Relaxed structures: CaAuZn2Ga

In CaAuZn2Ga, a fraction x of the Zn atoms was replaced by Mg. Every composition used one cell of 10 atoms with 4 of these sites, and the atoms and the lattice relaxed.

CaAuZn2Ga (Fmm2), relaxed in r2SCAN (our DFT code):
{"group": "Fmm2", "cell": {"a": 5.956, "b": 5.969, "c": 10.938}, "sites": [["Au", "4a", 0, 0, 0.389], ["Ca", "4a", 0, 0, 0.0001], ["Ga", "4a", 0, 0, 0.6192], ["Zn", "8b", 0.25, 0.25, 0.2465]]}

CaAuZn2Ga (Fmm2), relaxed in PBEsol (our DFT code):
{"group": "Fmm2", "cell": {"a": 5.891, "b": 5.904, "c": 10.962}, "sites": [["Au", "4a", 0, 0, 0.3895], ["Ca", "4a", 0, 0, 0.0001], ["Ga", "4a", 0, 0, 0.6176], ["Zn", "8b", 0.25, 0.25, 0.2471]]}

CaAuZn2Ga (Fmm2), relaxed in HSE06 (our DFT code):
{"group": "Fmm2", "cell": {"a": 6.021, "b": 6.035, "c": 11.059}, "sites": [["Au", "4a", 0, 0, 0.3895], ["Ca", "4a", 0, 0, 0.0001], ["Ga", "4a", 0, 0, 0.6178], ["Zn", "8b", 0.25, 0.25, 0.247]]}

Ca2Au2MgZn3Ga2 (C2), relaxed in PBEsol (our DFT code):
{"group": "C2", "cell": {"a": 5.753, "b": 11.823, "c": 5.728, "beta": 98.4}, "sites": [["Au", "4c", 0.2082, 0.3559, 0.7175], ["Ca", "4c", 0.2276, 0.7521, 0.7717], ["Ga", "4c", 0.2258, 0.1402, 0.7252], ["Mg", "2a", 0, 0.9961, 0], ["Zn", "2a", 0, 0.4973, 0], ["Zn", "2b", 0, 0.5297, 0.5], ["Zn", "2b", 0, 0.9778, 0.5]]}

Ca2Au2MgZn3Ga2 (C2), relaxed in r2SCAN+SOC (our DFT code):
{"group": "C2", "cell": {"a": 5.817, "b": 11.748, "c": 5.806, "beta": 97.09}, "sites": [["Au", "4c", 0.221, 0.3564, 0.7262], ["Ca", "4c", 0.2359, 0.7524, 0.7633], ["Ga", "4c", 0.2398, 0.1392, 0.7362], ["Mg", "2a", 0, 0.9967, 0], ["Zn", "2a", 0, 0.4958, 0], ["Zn", "2b", 0, 0.5236, 0.5], ["Zn", "2b", 0, 0.9852, 0.5]]}

CaAuMgZnGa (C2), relaxed in r2SCAN (our DFT code):
{"group": "C2", "cell": {"a": 5.859, "b": 12.043, "c": 3.867, "beta": 131.21}, "sites": [["Au", "2a", 0, 0.3968, 0], ["Ca", "2a", 0, 0.9935, 0], ["Ga", "2a", 0, 0.6095, 0], ["Mg", "2b", 0, 0.2434, 0.5], ["Zn", "2b", 0, 0.7582, 0.5]]}

CaAuMgZnGa (C2), relaxed in PBEsol (our DFT code):
{"group": "C2", "cell": {"a": 5.807, "b": 12.055, "c": 3.812, "beta": 130.99}, "sites": [["Au", "2a", 0, 0.3975, 0], ["Ca", "2a", 0, 0.9928, 0], ["Ga", "2a", 0, 0.6087, 0], ["Mg", "2b", 0, 0.2423, 0.5], ["Zn", "2b", 0, 0.76, 0.5]]}

CaAuMgZnGa (C2), relaxed in vdW-DF3-opt1 (Quantum ESPRESSO):
{"group": "C2", "cell": {"a": 5.791, "b": 12.09, "c": 3.805, "beta": 131.02}, "sites": [["Au", "2a", 0, 0.3974, 0], ["Ca", "2a", 0, 0.993, 0], ["Ga", "2a", 0, 0.6093, 0], ["Mg", "2b", 0, 0.2421, 0.5], ["Zn", "2b", 0, 0.7595, 0.5]]}

CaAuMgZnGa (C2), relaxed in r2SCAN+SOC (our DFT code):
{"group": "C2", "cell": {"a": 5.859, "b": 11.996, "c": 3.874, "beta": 131.33}, "sites": [["Au", "2a", 0, 0.3967, 0], ["Ca", "2a", 0, 0.9932, 0], ["Ga", "2a", 0, 0.6093, 0], ["Mg", "2b", 0, 0.244, 0.5], ["Zn", "2b", 0, 0.7582, 0.5]]}

CaAuMgZnGa (C2), relaxed in HSE06 (our DFT code):
{"group": "C2", "cell": {"a": 5.904, "b": 12.194, "c": 3.872, "beta": 130.93}, "sites": [["Au", "2a", 0, 0.3972, 0], ["Ca", "2a", 0, 0.9937, 0], ["Ga", "2a", 0, 0.6081, 0], ["Mg", "2b", 0, 0.2422, 0.5], ["Zn", "2b", 0, 0.7602, 0.5]]}

Ca2Au2Mg3ZnGa2 (C2), relaxed in PBEsol (our DFT code):
{"group": "C2", "cell": {"a": 5.774, "b": 12.61, "c": 5.782, "beta": 103.75}, "sites": [["Au", "4c", 0.2128, 0.8531, 0.2201], ["Ca", "4c", 0.2185, 0.2565, 0.2814], ["Ga", "4c", 0.188, 0.6466, 0.1995], ["Mg", "2a", 0, 0.0282, 0], ["Mg", "2b", 0, 0.5044, 0.5], ["Mg", "2b", 0, 0.9872, 0.5], ["Zn", "2a", 0, 0.4653, 0]]}

Ca2Au2Mg3ZnGa2 (C2), relaxed in r2SCAN+SOC (our DFT code):
{"group": "C2", "cell": {"a": 5.812, "b": 12.61, "c": 5.815, "beta": 103.43}, "sites": [["Au", "4c", 0.2167, 0.8536, 0.2248], ["Ca", "4c", 0.2206, 0.2567, 0.2796], ["Ga", "4c", 0.1905, 0.6465, 0.1987], ["Mg", "2a", 0, 0.0251, 0], ["Mg", "2b", 0, 0.5044, 0.5], ["Mg", "2b", 0, 0.988, 0.5], ["Zn", "2a", 0, 0.4665, 0]]}

CaAuMg2Ga (Fmm2), relaxed in r2SCAN (our DFT code):
{"group": "Fmm2", "cell": {"a": 6.101, "b": 6.105, "c": 12.033}, "sites": [["Au", "4a", 0, 0, 0.3926], ["Ca", "4a", 0, 0, 0.0012], ["Ga", "4a", 0, 0, 0.6034], ["Mg", "8b", 0.25, 0.25, 0.2521]]}

CaAuMg2Ga (Fmm2), relaxed in PBEsol (our DFT code):
{"group": "Fmm2", "cell": {"a": 6.044, "b": 6.047, "c": 12.079}, "sites": [["Au", "4a", 0, 0, 0.3937], ["Ca", "4a", 0, 0, 0], ["Ga", "4a", 0, 0, 0.6026], ["Mg", "8b", 0.25, 0.25, 0.2525]]}

CaAuMg2Ga (Fmm2), relaxed in r2SCAN+SOC (our DFT code):
{"group": "Fmm2", "cell": {"a": 6.078, "b": 6.085, "c": 12.055}, "sites": [["Au", "4a", 0, 0, 0.393], ["Ca", "4a", 0, 0, 0.9998], ["Ga", "4a", 0, 0, 0.6027], ["Mg", "8b", 0.25, 0.25, 0.2529]]}
